Monoclinic Ag2SnCSiO7 from first principles

Ag2SnCSiO7 was modelled from Na2SnCAsO7 (P21/m) by replacing As by Si, then replacing Na by Ag.

PBEsol: plane-wave DFT (VASP), gave the structure
HSE06@PBE: hybrid DFT (GPAW), at the PBEsol geometry
SevenNet-0: machine-learned potential, relaxed for itself

Computing times, on virtual CPUs of a shared server
Method | k-points | One run
PBEsol (VASP) | 4×3×2 | not given
r2SCAN (VASP) | 4×3×2 | not given
HSE06@PBE (GPAW) | 2×2×1 | 4.4 min on 6 CPUs
SevenNet-0 | n/a | 1 s on 1 CPU
One run is the wall time to compute the 24-atom cell from scratch, at fixed geometry with those k-points, plus any analysis of its bands, orbitals and charges, which differs between methods.

A machine-learned potential finds that this structure, once disturbed, distorts and gains at least 6 meV per atom. The formation energy's elemental references include diamond-cubic C.

data_Ag2SnCSiO7
_symmetry_space_group_name_H-M 'P21/m'
_symmetry_Int_Tables_number 11
_cell_length_a 5.326
_cell_length_b 6.632
_cell_length_c 9.008
_cell_angle_alpha 90
_cell_angle_beta 91.22
_cell_angle_gamma 90
loop_
_atom_site_label
_atom_site_fract_x
_atom_site_fract_y
_atom_site_fract_z
C1 0.6545 0.25 0.0715
O1 0.4149 0.75 0.0634
O2 0.8871 0.25 0.12
O3 0.4851 0.25 0.1787
O4 0.2048 0.0534 0.6712
O5 0.1413 0.25 0.4095
O6 0.5884 0.25 0.5451
Ag1 0.1993 0.5421 0.2219
Si1 0.2832 0.25 0.5733
Sn1 0.771 0.25 0.3522

Method | Band gap (eV) | Formation energy (eV/atom) | Volume per atom (Å³) | Harmonic-mean electron mass (m_e)
PBEsol | 1.63 | −1.469 | 13.25 | 0.437
HSE06@PBE | 3.44 | n/a | n/a | n/a
SevenNet-0 | n/a | −1.469 | 14.13 | n/a

In PBEsol the gap is indirect; the valence edge is mainly Ag d and O p.

At 0 K, SevenNet-0 finds it unstable against strain.